Relaxed structures: Ta2O5

In Ta2O5, one Ta atom in 8 was replaced by V or Ru. All runs used one cell of 28 atoms, in which the atoms and the lattice relaxed.

V substituting for Ta in Ta2O5 (Cmmm), 1 in 8, relaxed in HSE06:
28
Lattice="0.0001 -7.7628 0.036 1.95 -3.912 6.4189 -7.6113 3.8812 0.0446" pbc="T T T"
O -4.78 -0.021 0.831
O -0.939 -0.038 0.829
O -4.745 -3.912 0.862
O -0.934 -3.881 0.879
O -2.838 -5.891 1.304
Ta -2.806 -4.058 1.324
O -2.868 -2.002 1.304
Ta -2.868 -0.175 1.322
Ta -6.631 -4.025 1.409
O -6.654 -2.001 1.421
Ta -6.679 -0.153 1.387
O -6.636 1.906 1.456
O -2.859 -3.92 3.216
O -2.844 -0.023 3.207
O 0.997 -7.743 3.345
O -6.617 -0.054 3.293
V 0.998 -7.553 5.047
Ta -2.769 -7.656 5.125
Ta -2.877 -3.774 5.093
Ta 0.988 -3.629 5.113
O -2.824 -1.937 5.123
O 0.997 -9.63 5.169
O 0.988 -5.953 5.171
O -2.846 -5.821 5.155
O -0.849 -7.777 5.572
O -4.787 -3.884 5.617
O -0.916 -3.921 5.574
O -4.717 -7.81 5.691

V substituting for Ta in Ta2O5 (Cmmm), 1 in 8, relaxed in PBEsol:
28
Lattice="0.0003 -7.7456 0.0336 1.9504 -3.9013 6.4253 -7.6195 3.8728 0.048" pbc="T T T"
O -4.783 -0.019 0.837
O -0.94 -0.034 0.838
O -4.75 -3.904 0.869
O -0.935 -3.872 0.865
O -2.843 -5.877 1.291
Ta -2.812 -4.018 1.321
O -2.871 -1.998 1.292
Ta -2.869 -0.145 1.322
Ta -6.64 -3.983 1.415
O -6.656 -1.994 1.422
Ta -6.684 -0.115 1.385
O -6.642 1.899 1.462
O -2.851 -3.912 3.218
O -2.849 -0.023 3.212
O 0.998 -7.729 3.34
O -6.629 -0.055 3.297
Ta -2.776 -7.674 5.134
V 0.998 -7.549 5.061
Ta -2.877 -3.801 5.102
Ta 0.989 -3.645 5.118
O -2.831 -1.937 5.142
O 0.996 -9.606 5.179
O 0.986 -5.913 5.187
O -2.86 -5.811 5.174
O -0.854 -7.762 5.569
O -4.792 -3.877 5.621
O -0.92 -3.918 5.574
O -4.724 -7.797 5.694

V substituting for Ta in Ta2O5 (Cmmm), 1 in 8, relaxed in r2SCAN:
28
Lattice="0.0002 -7.7686 0.0372 1.9497 -3.9159 6.4303 -7.6155 3.8842 0.0458" pbc="T T T"
O -4.781 -0.019 0.838
O -0.94 -0.035 0.838
O -4.748 -3.916 0.872
O -0.935 -3.884 0.872
O -2.838 -5.897 1.299
Ta -2.81 -4.053 1.328
O -2.868 -2.006 1.299
Ta -2.868 -0.167 1.328
Ta -6.637 -4.022 1.423
O -6.655 -2.004 1.407
Ta -6.681 -0.145 1.39
O -6.64 1.902 1.453
O -2.851 -3.924 3.223
O -2.851 -0.023 3.215
O 0.997 -7.746 3.344
O -6.625 -0.062 3.298
Ta -2.777 -7.67 5.138
V 0.998 -7.561 5.068
Ta -2.874 -3.786 5.104
Ta 0.989 -3.643 5.121
O -2.826 -1.939 5.142
O 0.996 -9.638 5.179
O 0.984 -5.936 5.193
O -2.854 -5.825 5.177
O -0.854 -7.786 5.579
O -4.79 -3.888 5.623
O -0.918 -3.928 5.581
O -4.721 -7.821 5.698

V substituting for Ta in Ta2O5 (Cmmm), 1 in 8, relaxed in r2SCAN+rVV10:
28
Lattice="0.0002 -7.7491 0.0367 1.9469 -3.9056 6.4184 -7.601 3.8744 0.0449" pbc="T T T"
O -4.772 -0.016 0.836
O -0.937 -0.035 0.838
O -4.739 -3.908 0.872
O -0.933 -3.872 0.859
O -2.83 -5.885 1.286
Ta -2.805 -4.04 1.322
O -2.864 -2.004 1.295
Ta -2.863 -0.163 1.324
Ta -6.624 -4.006 1.426
O -6.643 -1.999 1.394
Ta -6.668 -0.138 1.385
O -6.629 1.894 1.453
O -2.842 -3.92 3.215
O -2.852 -0.018 3.208
O 0.995 -7.72 3.339
O -6.613 -0.068 3.292
Ta -2.774 -7.661 5.129
V 0.995 -7.539 5.065
Ta -2.867 -3.786 5.094
Ta 0.989 -3.636 5.112
O -2.813 -1.934 5.135
O 0.997 -9.609 5.169
O 0.983 -5.913 5.191
O -2.85 -5.81 5.177
O -0.851 -7.764 5.566
O -4.779 -3.874 5.609
O -0.915 -3.922 5.569
O -4.711 -7.807 5.685

Ru substituting for Ta in Ta2O5 (Cmmm), 1 in 8, spin-polarized, relaxed in HSE06:
28
Lattice="0 -7.6651 0 1.9748 -3.8325 6.4432 -7.6793 3.8325 0.0543" pbc="T T T"
O -0.947 -3.833 0.768
O -4.801 -3.833 0.892
O -4.801 0 0.854
O -0.948 0 0.872
O -2.858 -5.748 1.307
Ta -2.886 -3.833 1.318
O -2.858 -1.917 1.307
Ta -2.869 0 1.349
O -6.724 -1.914 1.358
Ta -6.691 0 1.37
O -6.724 1.914 1.358
Ta -6.715 -3.833 1.484
O -2.807 -3.833 3.217
O -2.915 0 3.241
O 0.987 -7.665 3.294
O -6.684 0 3.277
Ta -2.852 -7.665 5.125
Ta -2.84 -3.833 5.097
Ta 1.018 -3.833 5.113
O 1.008 -9.55 5.165
Ru 1.006 -7.665 5.191
O 1.008 -5.78 5.165
O -2.824 -5.748 5.178
O -2.824 -1.917 5.178
O -0.914 -7.665 5.595
O -4.751 -3.833 5.607
O -0.901 -3.833 5.617
O -4.755 -7.665 5.667

Ru substituting for Ta in Ta2O5 (Cmmm), 1 in 8, spin-polarized, relaxed in PBEsol:
28
Lattice="0 -7.6886 0 1.9768 -3.8443 6.4365 -7.6899 3.8443 0.0552" pbc="T T T"
O -0.948 -3.844 0.777
O -4.805 -3.844 0.898
O -4.808 0 0.861
O -0.951 0 0.876
O -2.854 -5.766 1.29
Ta -2.888 -3.844 1.315
O -6.735 -1.921 1.341
O -2.854 -1.922 1.29
Ta -2.876 0 1.345
O -6.735 1.921 1.341
Ta -6.703 0 1.37
Ta -6.724 -3.844 1.472
O -2.811 -3.844 3.215
O -2.929 0 3.24
O 0.987 -7.689 3.289
O -6.697 0 3.273
Ta -2.856 -7.689 5.129
Ta -2.846 -3.844 5.101
Ta 1.016 -3.844 5.118
O 1.01 -9.586 5.166
Ru 1.007 -7.689 5.186
O -2.826 -5.766 5.189
O 1.01 -5.791 5.166
O -2.826 -1.923 5.189
O -0.916 -7.689 5.581
O -4.758 -3.844 5.593
O -0.906 -3.844 5.608
O -4.76 -7.689 5.666

Ru substituting for Ta in Ta2O5 (Cmmm), 1 in 8, spin-polarized, relaxed in r2SCAN:
28
Lattice="0 -7.6864 0 1.9768 -3.8432 6.4531 -7.6897 3.8432 0.0552" pbc="T T T"
O -0.948 -3.843 0.781
O -4.807 -3.843 0.9
O -4.806 0 0.863
O -0.951 0 0.876
O -2.858 -5.765 1.298
Ta -2.892 -3.843 1.323
O -6.734 -1.92 1.345
O -2.858 -1.922 1.298
O -6.734 1.92 1.345
Ta -6.699 0 1.375
Ta -2.873 0 1.352
Ta -6.725 -3.843 1.482
O -2.81 -3.843 3.223
O -2.922 0 3.247
O 0.986 -7.686 3.294
O -6.695 0 3.281
Ta -2.859 -7.686 5.135
Ta -2.841 -3.843 5.107
Ta 1.017 -3.843 5.123
O 1.009 -9.585 5.178
Ru 1.007 -7.686 5.2
O -2.828 -5.764 5.199
O 1.009 -5.788 5.178
O -2.828 -1.922 5.199
O -0.921 -7.686 5.603
O -4.754 -3.843 5.614
O -0.905 -3.843 5.623
O -4.762 -7.686 5.673

Ru substituting for Ta in Ta2O5 (Cmmm), 1 in 8, spin-polarized, relaxed in r2SCAN+rVV10:
28
Lattice="0 -7.6765 0 1.9741 -3.8382 6.4402 -7.676 3.8382 0.0541" pbc="T T T"
O -0.947 -3.838 0.781
O -4.798 -3.838 0.899
O -4.797 0 0.861
O -0.95 0 0.876
O -2.853 -5.757 1.288
Ta -2.885 -3.838 1.319
O -6.724 -1.918 1.334
O -2.853 -1.919 1.288
Ta -2.869 0 1.349
O -6.724 1.918 1.334
Ta -6.688 0 1.372
Ta -6.713 -3.838 1.477
O -2.798 -3.838 3.216
O -2.923 0 3.241
O 0.985 -7.676 3.289
O -6.681 0 3.273
Ta -2.853 -7.676 5.126
Ta -2.835 -3.838 5.099
Ta 1.017 -3.838 5.115
O 1.008 -9.572 5.171
Ru 1.006 -7.676 5.19
O -2.821 -5.757 5.196
O 1.008 -5.781 5.171
O -2.821 -1.92 5.196
O -0.917 -7.676 5.588
O -4.745 -3.838 5.598
O -0.902 -3.838 5.611
O -4.752 -7.676 5.664
